Relaxed structures: Ag2NiGeSe4

In Ag2NiGeSe4, the spins of the Ni atoms were started parallel, alternating in sign from one plane of Ni to the next, or absent. The atoms, the lattice and the sizes of the moments relaxed in each state.

Ag2NiGeSe4 (I-4), spins ferromagnetic, relaxed in HSE06 (doubtful):
{"group": "I-4", "cell": {"a": 5.876, "c": 11.447}, "sites": [["Ag", "2a", 0, 0, 0], ["Ag", "2d", 0, 0.5, 0.75], ["Ge", "2c", 0, 0.5, 0.25], ["Ni", "2b", 0, 0, 0.5], ["Se", "8g", 0.2122, 0.2526, 0.3731]]}

Ag2NiGeSe4 (I-4), spins ferromagnetic, relaxed in HISS (doubtful):
{"group": "I-4", "cell": {"a": 5.875, "c": 11.357}, "sites": [["Ag", "2a", 0, 0, 0], ["Ag", "2d", 0, 0.5, 0.75], ["Ge", "2c", 0, 0.5, 0.25], ["Ni", "2b", 0, 0, 0.5], ["Se", "8g", 0.2111, 0.2546, 0.3724]]}

Ag2NiGeSe4 (I-4), spins alternating (001) planes, relaxed in PBEsol:
{"group": "I-4", "cell": {"a": 5.769, "c": 11.04}, "sites": [["Ag", "2a", 0, 0, 0], ["Ag", "2c", 0, 0.5, 0.25], ["Ge", "2d", 0, 0.5, 0.75], ["Ni", "2b", 0, 0, 0.5], ["Se", "8g", 0.2172, 0.2397, 0.6191]]}

Ag2NiGeSe4 (I-4), spins alternating (001) planes, relaxed in HSE06:
{"group": "I-4", "cell": {"a": 5.875, "c": 11.448}, "sites": [["Ag", "2a", 0, 0, 0], ["Ag", "2c", 0, 0.5, 0.25], ["Ge", "2d", 0, 0.5, 0.75], ["Ni", "2b", 0, 0, 0.5], ["Se", "8g", 0.2124, 0.2526, 0.6268]]}

Ag2NiGeSe4 (I-4), spins alternating (001) planes, relaxed in HISS:
{"group": "I-4", "cell": {"a": 5.874, "c": 11.358}, "sites": [["Ag", "2a", 0, 0, 0], ["Ag", "2c", 0, 0.5, 0.25], ["Ge", "2d", 0, 0.5, 0.75], ["Ni", "2b", 0, 0, 0.5], ["Se", "8g", 0.2111, 0.2546, 0.6276]]}

Ag2NiGeSe4 (started in I-4), spins alternating (110) planes, relaxed in PBEsol:
{"group": "C2", "cell": {"a": 8.14, "b": 11.081, "c": 5.755, "beta": 134.99}, "sites": [["Ag", "2a", 0, 0.0002, 0], ["Ag", "2b", 0, 0.2499, 0.5], ["Ge", "2b", 0, 0.75, 0.5], ["Ni", "2a", 0, 0.4999, 0], ["Se", "4c", 0.2171, 0.619, 0.4563], ["Se", "4c", 0.2394, 0.3809, 0.022]]}

Ag2NiGeSe4 (started in I-4), spins alternating (110) planes, relaxed in HSE06 (doubtful):
{"group": "C2", "cell": {"a": 8.307, "b": 11.449, "c": 8.31, "beta": 90.02}, "sites": [["Ag", "2a", 0, 0, 0], ["Ag", "2b", 0, 0.5001, 0.5], ["Ag", "4c", 0.2499, 0.75, 0.25], ["Ge", "4c", 0.2499, 0.25, 0.25], ["Ni", "2a", 0, 0.5, 0], ["Ni", "2b", 0, 0.0001, 0.5], ["Se", "4c", 0.02, 0.1268, 0.2675], ["Se", "4c", 0.0202, 0.6268, 0.7676], ["Se", "4c", 0.2324, 0.8732, 0.5202], ["Se", "4c", 0.2324, 0.3731, 0.0202]]}

Ag2NiGeSe4 (started in I-4), spins alternating (110) planes, relaxed in HISS (doubtful):
{"group": "C2", "cell": {"a": 8.307, "b": 11.359, "c": 5.873, "beta": 134.99}, "sites": [["Ag", "2a", 0, 0.9999, 0], ["Ag", "2b", 0, 0.75, 0.5], ["Ge", "2b", 0, 0.25, 0.5], ["Ni", "2a", 0, 0.5001, 0], ["Se", "4c", 0.211, 0.3724, 0.9565], ["Se", "4c", 0.2453, 0.1276, 0.5341]]}

Ag2NiGeSe4 (I-4), no spin, relaxed in PBEsol:
{"group": "I-4", "cell": {"a": 5.757, "c": 11.079}, "sites": [["Ag", "2a", 0, 0, 0], ["Ag", "2d", 0, 0.5, 0.75], ["Ge", "2c", 0, 0.5, 0.25], ["Ni", "2b", 0, 0, 0.5], ["Se", "8g", 0.2172, 0.2392, 0.381]]}

Ag2NiGeSe4 (I-4), no spin, relaxed in HSE06:
{"group": "I-4", "cell": {"a": 5.771, "c": 11.393}, "sites": [["Ag", "2a", 0, 0, 0], ["Ag", "2d", 0, 0.5, 0.75], ["Ge", "2c", 0, 0.5, 0.25], ["Ni", "2b", 0, 0, 0.5], ["Se", "8g", 0.2084, 0.2425, 0.3774]]}
